Relaxed structures: Mo2GeSi3

In Mo2GeSi3, one Ge atom in 4 was replaced by Al, Ga or Pb. All runs used one cell of 24 atoms, in which the atoms and the lattice relaxed.

Al substituting for Ge in Mo2GeSi3 (P4mm), 1 in 4, relaxed in r2SCAN (VASP):
{"group": "I4mm", "cell": {"a": 6.447, "c": 15.92}, "sites": [["Al", "2a", 0, 0, 0.6672], ["Ge", "2a", 0, 0, 0.1672], ["Ge", "4b", 0, 0.5, 0.168], ["Mo", "2a", 0, 0, 0.4982], ["Mo", "2a", 0, 0, 0.9989], ["Mo", "4b", 0, 0.5, 0.4985], ["Mo", "8c", 0.2482, 0.2482, 0.254], ["Si", "2a", 0, 0, 0.334], ["Si", "2a", 0, 0, 0.8313], ["Si", "4b", 0, 0.5, 0.3346], ["Si", "8c", 0.2466, 0.2466, 0.5793], ["Si", "8c", 0.2493, 0.2493, 0.9169]]}

Al substituting for Ge in Mo2GeSi3 (P4mm), 1 in 4, relaxed in PBEsol (VASP):
{"group": "I4mm", "cell": {"a": 6.421, "c": 15.918}, "sites": [["Al", "2a", 0, 0, 0.6671], ["Ge", "2a", 0, 0, 0.1671], ["Ge", "4b", 0, 0.5, 0.168], ["Mo", "2a", 0, 0, 0.4983], ["Mo", "2a", 0, 0, 0.9989], ["Mo", "4b", 0, 0.5, 0.4985], ["Mo", "8c", 0.2482, 0.2482, 0.254], ["Si", "2a", 0, 0, 0.334], ["Si", "2a", 0, 0, 0.8313], ["Si", "4b", 0, 0.5, 0.3346], ["Si", "8c", 0.247, 0.247, 0.5794], ["Si", "8c", 0.2493, 0.2493, 0.9168]]}

Ga substituting for Ge in Mo2GeSi3 (P4mm), 1 in 4, relaxed in r2SCAN (VASP):
{"group": "I4mm", "cell": {"a": 6.45, "c": 15.922}, "sites": [["Ga", "2a", 0, 0, 0.6668], ["Ge", "2a", 0, 0, 0.1675], ["Ge", "4b", 0, 0.5, 0.1682], ["Mo", "2a", 0, 0, 0.4979], ["Mo", "2a", 0, 0, 0.9987], ["Mo", "4b", 0, 0.5, 0.4987], ["Mo", "8c", 0.2481, 0.2481, 0.2541], ["Si", "2a", 0, 0, 0.3343], ["Si", "2a", 0, 0, 0.8319], ["Si", "4b", 0, 0.5, 0.3345], ["Si", "8c", 0.2476, 0.2476, 0.5791], ["Si", "8c", 0.2494, 0.2494, 0.9169]]}

Ga substituting for Ge in Mo2GeSi3 (P4mm), 1 in 4, relaxed in PBEsol (VASP):
{"group": "I4mm", "cell": {"a": 6.423, "c": 15.917}, "sites": [["Ga", "2a", 0, 0, 0.6669], ["Ge", "2a", 0, 0, 0.1674], ["Ge", "4b", 0, 0.5, 0.1681], ["Mo", "2a", 0, 0, 0.4979], ["Mo", "2a", 0, 0, 0.9987], ["Mo", "4b", 0, 0.5, 0.4987], ["Mo", "8c", 0.2482, 0.2482, 0.2539], ["Si", "2a", 0, 0, 0.3343], ["Si", "2a", 0, 0, 0.8319], ["Si", "4b", 0, 0.5, 0.3344], ["Si", "8c", 0.2477, 0.2477, 0.5793], ["Si", "8c", 0.2495, 0.2495, 0.9168]]}

Pb substituting for Ge in Mo2GeSi3 (P4mm), 1 in 4, relaxed in r2SCAN (VASP):
{"group": "I4mm", "cell": {"a": 6.515, "c": 16.11}, "sites": [["Ge", "2a", 0, 0, 0.1699], ["Ge", "4b", 0, 0.5, 0.17], ["Mo", "2a", 0, 0, 0.4953], ["Mo", "2a", 0, 0, 0.9973], ["Mo", "4b", 0, 0.5, 0.499], ["Mo", "8c", 0.2447, 0.2447, 0.2571], ["Pb", "2a", 0, 0, 0.6655], ["Si", "2a", 0, 0, 0.3353], ["Si", "2a", 0, 0, 0.8367], ["Si", "4b", 0, 0.5, 0.3352], ["Si", "8c", 0.2428, 0.2428, 0.0744], ["Si", "8c", 0.2479, 0.2479, 0.4164]]}

Pb substituting for Ge in Mo2GeSi3 (P4mm), 1 in 4, relaxed in PBEsol (VASP):
{"group": "I4mm", "cell": {"a": 6.484, "c": 16.102}, "sites": [["Ge", "2a", 0, 0, 0.1696], ["Ge", "4b", 0, 0.5, 0.1696], ["Mo", "2a", 0, 0, 0.4954], ["Mo", "2a", 0, 0, 0.9972], ["Mo", "4b", 0, 0.5, 0.499], ["Mo", "8c", 0.2447, 0.2447, 0.2569], ["Pb", "2a", 0, 0, 0.6656], ["Si", "2a", 0, 0, 0.3354], ["Si", "2a", 0, 0, 0.8366], ["Si", "4b", 0, 0.5, 0.3352], ["Si", "8c", 0.2429, 0.2429, 0.0749], ["Si", "8c", 0.248, 0.248, 0.4163]]}
